Relaxed structures: LiSr3IrO6

In LiSr3IrO6, one Ir atom in 4 was replaced by Fe, Co or Pd. All runs used one cell of 44 atoms, in which the atoms and the lattice relaxed.

LiSr3IrO6 (R-3c), spin-polarized, relaxed in r2SCAN+rVV10:
{"group": "R-3c", "cell": {"a": 9.595, "c": 11.062}, "sites": [["Ir", "6b", 0, 0, 0], ["Li", "6a", 0, 0, 0.25], ["O", "36f", 0.0209, 0.1744, 0.3932], ["Sr", "18e", 0, 0.3598, 0.25]]}

Fe substituting for Ir in LiSr3IrO6 (R-3c), 1 in 4, spin-polarized, relaxed in r2SCAN:
{"group": "R-3", "cell": {"a": 9.595, "c": 22.133}, "sites": [["Fe", "3a", 0, 0, 0], ["Ir", "3b", 0, 0, 0.5], ["Ir", "6c", 0, 0, 0.2494], ["Li", "6c", 0, 0, 0.1187], ["Li", "6c", 0, 0, 0.3747], ["O", "18f", 0.018, 0.8519, 0.0505], ["O", "18f", 0.02, 0.1737, 0.303], ["O", "18f", 0.0204, 0.1745, 0.8036], ["O", "18f", 0.0227, 0.847, 0.5533], ["Sr", "18f", 0.0004, 0.6421, 0.1243], ["Sr", "18f", 0.0035, 0.6408, 0.6251]]}

Fe substituting for Ir in LiSr3IrO6 (R-3c), 1 in 4, spin-polarized, relaxed in PBEsol:
{"group": "R-3", "cell": {"a": 9.525, "c": 22.028}, "sites": [["Fe", "3a", 0, 0, 0], ["Ir", "3b", 0, 0, 0.5], ["Ir", "6c", 0, 0, 0.2495], ["Li", "6c", 0, 0, 0.1182], ["Li", "6c", 0, 0, 0.3745], ["O", "18f", 0.0181, 0.8507, 0.0509], ["O", "18f", 0.0205, 0.1746, 0.3031], ["O", "18f", 0.0211, 0.1755, 0.8034], ["O", "18f", 0.0224, 0.8462, 0.5534], ["Sr", "18f", 0.0007, 0.6427, 0.1241], ["Sr", "18f", 0.0048, 0.6414, 0.6252]]}

Fe substituting for Ir in LiSr3IrO6 (R-3c), 1 in 4, spin-polarized, relaxed in r2SCAN+rVV10:
{"group": "R-3", "cell": {"a": 9.557, "c": 22.037}, "sites": [["Fe", "3a", 0, 0, 0], ["Ir", "3b", 0, 0, 0.5], ["Ir", "6c", 0, 0, 0.2495], ["Li", "6c", 0, 0, 0.1191], ["Li", "6c", 0, 0, 0.3746], ["O", "18f", 0.0182, 0.8517, 0.0508], ["O", "18f", 0.0202, 0.174, 0.3033], ["O", "18f", 0.0207, 0.1747, 0.8038], ["O", "18f", 0.0227, 0.8468, 0.5536], ["Sr", "18f", 0.0006, 0.6417, 0.1242], ["Sr", "18f", 0.0036, 0.6402, 0.6251]]}

Co substituting for Ir in LiSr3IrO6 (R-3c), 1 in 4, spin-polarized, relaxed in r2SCAN (doubtful: the run may have ended in a false, metastable or unconverged electronic or spin state):
{"group": "R-3", "cell": {"a": 9.594, "c": 22.212}, "sites": [["Co", "3a", 0, 0, 0], ["Ir", "3b", 0, 0, 0.5], ["Ir", "6c", 0, 0, 0.25], ["Li", "6c", 0, 0, 0.1105], ["Li", "6c", 0, 0, 0.3743], ["O", "18f", 0.0175, 0.8477, 0.0524], ["O", "18f", 0.0197, 0.8464, 0.5528], ["O", "18f", 0.0224, 0.173, 0.3029], ["O", "18f", 0.0226, 0.1755, 0.8011], ["Sr", "18f", 0.0014, 0.6452, 0.1236], ["Sr", "18f", 0.0116, 0.6434, 0.6256]]}

Co substituting for Ir in LiSr3IrO6 (R-3c), 1 in 4, spin-polarized, relaxed in PBEsol:
{"group": "R-3", "cell": {"a": 9.522, "c": 22.067}, "sites": [["Co", "3a", 0, 0, 0], ["Ir", "3b", 0, 0, 0.5], ["Ir", "6c", 0, 0, 0.2498], ["Li", "6c", 0, 0, 0.1135], ["Li", "6c", 0, 0, 0.3742], ["O", "18f", 0.0176, 0.8485, 0.0519], ["O", "18f", 0.021, 0.8458, 0.553], ["O", "18f", 0.0217, 0.1743, 0.303], ["O", "18f", 0.022, 0.1761, 0.8021], ["Sr", "18f", 0.0011, 0.6444, 0.1237], ["Sr", "18f", 0.0092, 0.6426, 0.6254]]}

Co substituting for Ir in LiSr3IrO6 (R-3c), 1 in 4, spin-polarized, relaxed in r2SCAN+rVV10 (doubtful: the run may have ended in a false, metastable or unconverged electronic or spin state):
{"group": "R-3", "cell": {"a": 9.558, "c": 22.089}, "sites": [["Co", "3a", 0, 0, 0], ["Ir", "3b", 0, 0, 0.5], ["Ir", "6c", 0, 0, 0.2499], ["Li", "6c", 0, 0, 0.1119], ["Li", "6c", 0, 0, 0.3742], ["O", "18f", 0.0177, 0.8479, 0.0525], ["O", "18f", 0.0196, 0.846, 0.5531], ["O", "18f", 0.0225, 0.1734, 0.3031], ["O", "18f", 0.0225, 0.1756, 0.8016], ["Sr", "18f", 0.0015, 0.6445, 0.1236], ["Sr", "18f", 0.0109, 0.6425, 0.6255]]}

Pd substituting for Ir in LiSr3IrO6 (R-3c), 1 in 4, spin-polarized, relaxed in r2SCAN:
{"group": "R-3", "cell": {"a": 9.626, "c": 22.281}, "sites": [["Ir", "3b", 0, 0, 0.5], ["Ir", "6c", 0, 0, 0.2504], ["Li", "6c", 0, 0, 0.1167], ["Li", "6c", 0, 0, 0.3754], ["O", "18f", 0.0192, 0.8462, 0.5529], ["O", "18f", 0.0201, 0.8438, 0.0548], ["O", "18f", 0.0223, 0.175, 0.8012], ["O", "18f", 0.0225, 0.1732, 0.3031], ["Pd", "3a", 0, 0, 0], ["Sr", "18f", 0.0005, 0.6418, 0.1247], ["Sr", "18f", 0.0069, 0.6428, 0.6254]]}

Pd substituting for Ir in LiSr3IrO6 (R-3c), 1 in 4, spin-polarized, relaxed in PBEsol:
{"group": "R-3", "cell": {"a": 9.557, "c": 22.168}, "sites": [["Ir", "3b", 0, 0, 0.5], ["Ir", "6c", 0, 0, 0.2505], ["Li", "6c", 0, 0, 0.1178], ["Li", "6c", 0, 0, 0.3753], ["O", "18f", 0.0196, 0.8455, 0.553], ["O", "18f", 0.0201, 0.8433, 0.0547], ["O", "18f", 0.0224, 0.1759, 0.8015], ["O", "18f", 0.0226, 0.1743, 0.3032], ["Pd", "3a", 0, 0, 0], ["Sr", "18f", 0.0004, 0.6422, 0.1247], ["Sr", "18f", 0.0067, 0.6429, 0.6254]]}

Pd substituting for Ir in LiSr3IrO6 (R-3c), 1 in 4, spin-polarized, relaxed in r2SCAN+rVV10:
{"group": "R-3", "cell": {"a": 9.589, "c": 22.171}, "sites": [["Ir", "3b", 0, 0, 0.5], ["Ir", "6c", 0, 0, 0.2504], ["Li", "6c", 0, 0, 0.1175], ["Li", "6c", 0, 0, 0.3753], ["O", "18f", 0.0193, 0.846, 0.5532], ["O", "18f", 0.0202, 0.8437, 0.055], ["O", "18f", 0.0223, 0.1752, 0.8016], ["O", "18f", 0.0226, 0.1736, 0.3033], ["Pd", "3a", 0, 0, 0], ["Sr", "18f", 0.0004, 0.6412, 0.1248], ["Sr", "18f", 0.0068, 0.6422, 0.6254]]}
